Monoclinic Ni2GeSi from first principles

The starting structure is that of NiGe (Pnma), with 1/2 of the Ge replaced by Si in one ordered arrangement.

Method
PBE: plane-wave DFT (VASP), gave the structure
MACE-MPA-0: machine-learned potential, relaxed for itself
r2SCAN: meta-GGA DFT (VASP), relaxed for itself

Computing times, on virtual CPUs of a shared server
Method | k-points | One run
PBE (VASP) | 5×5×6 | 2.7 min on 6 CPUs
r2SCAN (VASP) | 5×5×6 | 3.3 min on 12 CPUs
MACE-MPA-0 | n/a | under 1 s on 1 CPU
One run is the wall time to compute the 16-atom cell from scratch, at fixed geometry with those k-points, plus any analysis of its bands, orbitals and charges, which differs between methods.

The density of states is a broadened average over interpolated bands, and can be 20% or more from the value at the Fermi level itself. The properties listed below are for a state with no moment on Ni.

Structure
data_Ni2GeSi
_symmetry_space_group_name_H-M 'P21/c'
_symmetry_Int_Tables_number 14
_cell_length_a 6.702
_cell_length_b 5.791
_cell_length_c 5.354
_cell_angle_alpha 90
_cell_angle_beta 90.04
_cell_angle_gamma 90
loop_
_atom_site_label
_atom_site_fract_x
_atom_site_fract_y
_atom_site_fract_z
Si1 0.1223 0.9283 0.3177
Ni1 0.1098 0.3101 0.4945
Ni2 0.3568 0.8096 0.0074
Ge1 0.3752 0.4095 0.1901

Stability
At 0 K, MACE-MPA-0 finds no imaginary vibration in a supercell of 32 atoms.

Properties
Formation energy (eV/atom): PBE gives −0.400, MACE-MPA-0 gives −0.410
Volume per atom (Å³): PBE gives 12.99, MACE-MPA-0 gives 12.89, r2SCAN gives 12.59
Bulk modulus (GPa): MACE-MPA-0 gives 148
Density of states within 0.4 eV of E_F (states/eV per atom): PBE gives 0.33, r2SCAN gives 0.29

It has no band gap in PBE.